Relaxed structures: MoTe2

In MoTe2, one Te atom in 16 was replaced by As, Br or Sb. All runs used one cell of 24 atoms, in which the atoms and the lattice relaxed.

As substituting for Te in MoTe2 (P63/mmc), 1 in 16, relaxed in rev-vdW-DF2 (VASP):
{"group": "P3m1", "cell": {"a": 7.065, "c": 13.757}, "sites": [["As", "1a", 0, 0, 0.63], ["Mo", "1a", 0, 0, 0.2522], ["Mo", "1c", "2/3", "1/3", 0.7447], ["Mo", "3d", 0.0007, 0.5004, 0.2534], ["Mo", "3d", 0.1633, 0.3265, 0.745], ["Te", "1a", 0, 0, 0.8803], ["Te", "1c", "2/3", "1/3", 0.1214], ["Te", "1c", "2/3", "1/3", 0.3842], ["Te", "3d", 0.0014, 0.5007, 0.6151], ["Te", "3d", 0.1655, 0.3309, 0.3849], ["Te", "3d", 0.1671, 0.3341, 0.1208], ["Te", "3d", 0.5002, 0.0004, 0.8766]]}

Br substituting for Te in MoTe2 (P63/mmc), 1 in 16, relaxed in rev-vdW-DF2 (VASP):
{"group": "P3m1", "cell": {"a": 7.032, "c": 14.104}, "sites": [["Br", "1a", 0, 0, 0.6105], ["Mo", "1a", 0, 0, 0.2504], ["Mo", "1c", "2/3", "1/3", 0.7491], ["Mo", "3d", 0.143, 0.286, 0.7484], ["Mo", "3d", 0.5008, 0.0016, 0.2512], ["Te", "1a", 0, 0, 0.8962], ["Te", "1c", "2/3", "1/3", 0.1207], ["Te", "1c", "2/3", "1/3", 0.3812], ["Te", "3d", 0.0059, 0.503, 0.624], ["Te", "3d", 0.01, 0.505, 0.8719], ["Te", "3d", 0.1666, 0.3331, 0.3798], ["Te", "3d", 0.1674, 0.3348, 0.122]]}

Sb substituting for Te in MoTe2 (P63/mmc), 1 in 16, relaxed in rev-vdW-DF2 (VASP):
{"group": "P3m1", "cell": {"a": 7.058, "c": 13.912}, "sites": [["Mo", "1a", 0, 0, 0.2524], ["Mo", "1c", "2/3", "1/3", 0.7475], ["Mo", "3d", 0.165, 0.3301, 0.7483], ["Mo", "3d", 0.5001, 0.0002, 0.2524], ["Sb", "1a", 0, 0, 0.6112], ["Te", "1a", 0, 0, 0.8794], ["Te", "1c", "2/3", "1/3", 0.1215], ["Te", "1c", "2/3", "1/3", 0.3829], ["Te", "3d", 0.0003, 0.5001, 0.8785], ["Te", "3d", 0.0006, 0.5003, 0.6179], ["Te", "3d", 0.1664, 0.3327, 0.3829], ["Te", "3d", 0.1667, 0.3334, 0.1216]]}
